Trigonal LiAlSe2 from first principles

LiAlSe2 was modelled from LiAlS2 (P-3m1) by replacing S by Se.

VASP relaxed the cell in r2SCAN, with PBE PAW potentials (Li_sv, Al, Se), a 520 eV cutoff, Gaussian smearing of 0.02 eV. That geometry also served for the hybrid HSE06 (VASP).

Computing times, on virtual CPUs of a shared Intel Xeon server
Method | k-points | One run
r2SCAN (VASP) | 9×9×5 | not given
r2SCAN+D3(BJ) (GPAW) | 9×9×5 | 48 s on 2 CPUs
TASK (VASP) | 9×9×5 | not given
DD-r2SCANH (VASP) | 5×5×3 | not given
HSE06 (VASP) | 5×5×3 | not given
RPA@r2SCAN (VASP) | n/a | not given
One run is the wall time to compute the 4-atom cell from scratch, at fixed geometry with those k-points, plus any analysis of its bands, orbitals and charges, which differs between methods. One run of DD-r2SCANH (VASP) leaves out the run for its permittivity. Semilocal runs correct the energies, forces and stresses of HSE06 (VASP) for a coarse k-mesh, and a single run's time leaves them out. The RPA's time for a cell covers about twenty starts of its program, on the primitive cell and several k-meshes, which count as one run.

A mobility here is the drift mobility that phonons alone allow, with no impurities, defects or alloy disorder; a Hall mobility can be 0.6 to 2 times that. It is from the Boltzmann equation at the r2SCAN geometry, with bands fitted to a separate HSE06 run and spin–orbit coupling added. The phonons and couplings are PBEsol's, as the program for them takes no meta-GGA. The phonons are adjusted to match the speeds of sound and zone-centre vibrations of r2SCAN (VASP), and PBEsol's permittivity is lowered by a rule tuned to measured ones. In tests with r2SCAN the mobility was 0.7 to 1.2 times the highest measured one for the purest crystals (Si, Ge, GaAs and InP). Across 33 crystals this ratio was typically 1.3, as it was with PBEsol, and between 0.8 and 5 in four cases out of five. A change of under about 10% can be numerical. The HSE06 k-mesh is coarse, which can put its gap about 0.05 eV off.

Band gap (eV): r2SCAN gives 2.33, HSE06 gives 2.64
Formation energy (eV/atom): r2SCAN gives −1.191
Volume per atom (Å³): r2SCAN gives 18.63
Electron mobility at 300 K (mean over directions), in cm²/(V s): r2SCAN gives 83.1

In r2SCAN the gap is indirect; the valence edge is mainly Se p; the conduction edge is mainly Al s and Se p. TASK in the program VASP disagrees on the band gap, giving 3.34 eV.

A sample of this composition has been made, with a cell that fits Pna21 (Jomaa, 2023).

At 0 K, r2SCAN finds no imaginary vibration at the zone centre. The RPA's numerical error is about 5 meV per atom in a crystal with a clear gap and 15 in one without, or at times three times that, so it doesn't resolve smaller differences. In RPA@r2SCAN (VASP), at the r2SCAN geometry, this crystal's formation energy from the elements is −1.255 eV/atom.

data_LiAlSe2
_symmetry_space_group_name_H-M 'P-3m1'
_symmetry_Int_Tables_number 164
_cell_length_a 3.686
_cell_length_b 3.686
_cell_length_c 6.334
_cell_angle_alpha 90
_cell_angle_beta 90
_cell_angle_gamma 120
loop_
_atom_site_label
_atom_site_fract_x
_atom_site_fract_y
_atom_site_fract_z
Li1 0 0 0
Al1 0 0 0.5
Se1 0.3333 0.6667 0.2738